Relaxed structures: Pb3Zr2SnO9

In Pb3Zr2SnO9 at 3 GPa, every Pb atom was replaced by Ca, Sr or Ba. Each began in the structure of Pb3Zr2SnO9, and the atoms and the lattice relaxed at 3 GPa within its symmetry.

Pb3Zr2SnO9 (P4/mmm), at 3 GPa, relaxed in SCAN (VASP):
{"group": "P4/mmm", "cell": {"a": 4.107, "c": 12.24}, "sites": [["O", "1c", 0.5, 0.5, 0], ["O", "2e", 0, 0.5, 0.5], ["O", "2h", 0.5, 0.5, 0.3373], ["O", "4i", 0, 0.5, 0.1676], ["Pb", "1a", 0, 0, 0], ["Pb", "2g", 0, 0, 0.338], ["Sn", "1d", 0.5, 0.5, 0.5], ["Zr", "2h", 0.5, 0.5, 0.1683]]}

Pb3Zr2SnO9 (P4/mmm), at 3 GPa, relaxed in LDA (SIESTA):
{"group": "P4/mmm", "cell": {"a": 4.083, "c": 12.163}, "sites": [["O", "1c", 0.5, 0.5, 0], ["O", "2e", 0, 0.5, 0.5], ["O", "2h", 0.5, 0.5, 0.3356], ["O", "4i", 0, 0.5, 0.1666], ["Pb", "1a", 0, 0, 0], ["Pb", "2g", 0, 0, 0.3365], ["Sn", "1d", 0.5, 0.5, 0.5], ["Zr", "2h", 0.5, 0.5, 0.1675]]}

Ca3Zr2SnO9 (P4/mmm), at 3 GPa, relaxed in r2SCAN (VASP):
{"group": "P4/mmm", "cell": {"a": 4.069, "c": 12.146}, "sites": [["Ca", "1a", 0, 0, 0], ["Ca", "2g", 0, 0, 0.3387], ["O", "1c", 0.5, 0.5, 0], ["O", "2e", 0, 0.5, 0.5], ["O", "2h", 0.5, 0.5, 0.3368], ["O", "4i", 0, 0.5, 0.1672], ["Sn", "1d", 0.5, 0.5, 0.5], ["Zr", "2h", 0.5, 0.5, 0.1681]]}

Ca3Zr2SnO9 (P4/mmm), at 3 GPa, relaxed in PBEsol (VASP):
{"group": "P4/mmm", "cell": {"a": 4.06, "c": 12.108}, "sites": [["Ca", "1a", 0, 0, 0], ["Ca", "2g", 0, 0, 0.3383], ["O", "1c", 0.5, 0.5, 0], ["O", "2e", 0, 0.5, 0.5], ["O", "2h", 0.5, 0.5, 0.3363], ["O", "4i", 0, 0.5, 0.1668], ["Sn", "1d", 0.5, 0.5, 0.5], ["Zr", "2h", 0.5, 0.5, 0.1678]]}

Ca3Zr2SnO9 (P4/mmm), at 3 GPa, relaxed in SCAN (VASP):
{"group": "P4/mmm", "cell": {"a": 4.065, "c": 12.127}, "sites": [["Ca", "1a", 0, 0, 0], ["Ca", "2g", 0, 0, 0.3383], ["O", "1c", 0.5, 0.5, 0], ["O", "2e", 0, 0.5, 0.5], ["O", "2h", 0.5, 0.5, 0.337], ["O", "4i", 0, 0.5, 0.1675], ["Sn", "1d", 0.5, 0.5, 0.5], ["Zr", "2h", 0.5, 0.5, 0.1683]]}

Ca3Zr2SnO9 (P4/mmm), at 3 GPa, relaxed in LDA (SIESTA):
{"group": "P4/mmm", "cell": {"a": 4.029, "c": 12.018}, "sites": [["Ca", "1a", 0, 0, 0], ["Ca", "2g", 0, 0, 0.3385], ["O", "1c", 0.5, 0.5, 0], ["O", "2e", 0, 0.5, 0.5], ["O", "2h", 0.5, 0.5, 0.3356], ["O", "4i", 0, 0.5, 0.1662], ["Sn", "1d", 0.5, 0.5, 0.5], ["Zr", "2h", 0.5, 0.5, 0.1674]]}

Sr3Zr2SnO9 (P4/mmm), at 3 GPa, relaxed in r2SCAN (VASP):
{"group": "P4/mmm", "cell": {"a": 4.107, "c": 12.258}, "sites": [["O", "1c", 0.5, 0.5, 0], ["O", "2e", 0, 0.5, 0.5], ["O", "2h", 0.5, 0.5, 0.3365], ["O", "4i", 0, 0.5, 0.1674], ["Sn", "1d", 0.5, 0.5, 0.5], ["Sr", "1a", 0, 0, 0], ["Sr", "2g", 0, 0, 0.3375], ["Zr", "2h", 0.5, 0.5, 0.1681]]}

Sr3Zr2SnO9 (P4/mmm), at 3 GPa, relaxed in PBEsol (VASP):
{"group": "P4/mmm", "cell": {"a": 4.095, "c": 12.212}, "sites": [["O", "1c", 0.5, 0.5, 0], ["O", "2e", 0, 0.5, 0.5], ["O", "2h", 0.5, 0.5, 0.336], ["O", "4i", 0, 0.5, 0.167], ["Sn", "1d", 0.5, 0.5, 0.5], ["Sr", "1a", 0, 0, 0], ["Sr", "2g", 0, 0, 0.3371], ["Zr", "2h", 0.5, 0.5, 0.1679]]}

Sr3Zr2SnO9 (P4/mmm), at 3 GPa, relaxed in SCAN (VASP):
{"group": "P4/mmm", "cell": {"a": 4.101, "c": 12.237}, "sites": [["O", "1c", 0.5, 0.5, 0], ["O", "2e", 0, 0.5, 0.5], ["O", "2h", 0.5, 0.5, 0.3368], ["O", "4i", 0, 0.5, 0.1676], ["Sn", "1d", 0.5, 0.5, 0.5], ["Sr", "1a", 0, 0, 0], ["Sr", "2g", 0, 0, 0.3377], ["Zr", "2h", 0.5, 0.5, 0.1683]]}

Sr3Zr2SnO9 (P4/mmm), at 3 GPa, relaxed in LDA (SIESTA):
{"group": "P4/mmm", "cell": {"a": 4.064, "c": 12.12}, "sites": [["O", "1c", 0.5, 0.5, 0], ["O", "2e", 0, 0.5, 0.5], ["O", "2h", 0.5, 0.5, 0.3353], ["O", "4i", 0, 0.5, 0.1666], ["Sn", "1d", 0.5, 0.5, 0.5], ["Sr", "1a", 0, 0, 0], ["Sr", "2g", 0, 0, 0.3371], ["Zr", "2h", 0.5, 0.5, 0.1675]]}

Ba3Zr2SnO9 (P4/mmm), at 3 GPa, relaxed in r2SCAN (VASP):
{"group": "P4/mmm", "cell": {"a": 4.166, "c": 12.431}, "sites": [["Ba", "1a", 0, 0, 0], ["Ba", "2g", 0, 0, 0.3366], ["O", "1c", 0.5, 0.5, 0], ["O", "2e", 0, 0.5, 0.5], ["O", "2h", 0.5, 0.5, 0.3363], ["O", "4i", 0, 0.5, 0.1674], ["Sn", "1d", 0.5, 0.5, 0.5], ["Zr", "2h", 0.5, 0.5, 0.168]]}

Ba3Zr2SnO9 (P4/mmm), at 3 GPa, relaxed in PBEsol (VASP):
{"group": "P4/mmm", "cell": {"a": 4.147, "c": 12.366}, "sites": [["Ba", "1a", 0, 0, 0], ["Ba", "2g", 0, 0, 0.3362], ["O", "1c", 0.5, 0.5, 0], ["O", "2e", 0, 0.5, 0.5], ["O", "2h", 0.5, 0.5, 0.3357], ["O", "4i", 0, 0.5, 0.1671], ["Sn", "1d", 0.5, 0.5, 0.5], ["Zr", "2h", 0.5, 0.5, 0.1678]]}

Ba3Zr2SnO9 (P4/mmm), at 3 GPa, relaxed in SCAN (VASP):
{"group": "P4/mmm", "cell": {"a": 4.16, "c": 12.413}, "sites": [["Ba", "1a", 0, 0, 0], ["Ba", "2g", 0, 0, 0.3366], ["O", "1c", 0.5, 0.5, 0], ["O", "2e", 0, 0.5, 0.5], ["O", "2h", 0.5, 0.5, 0.3365], ["O", "4i", 0, 0.5, 0.1675], ["Sn", "1d", 0.5, 0.5, 0.5], ["Zr", "2h", 0.5, 0.5, 0.1681]]}

Ba3Zr2SnO9 (P4/mmm), at 3 GPa, relaxed in LDA (SIESTA):
{"group": "P4/mmm", "cell": {"a": 4.122, "c": 12.293}, "sites": [["Ba", "1a", 0, 0, 0], ["Ba", "2g", 0, 0, 0.3362], ["O", "1c", 0.5, 0.5, 0], ["O", "2e", 0, 0.5, 0.5], ["O", "2h", 0.5, 0.5, 0.3349], ["O", "4i", 0, 0.5, 0.1667], ["Sn", "1d", 0.5, 0.5, 0.5], ["Zr", "2h", 0.5, 0.5, 0.1674]]}
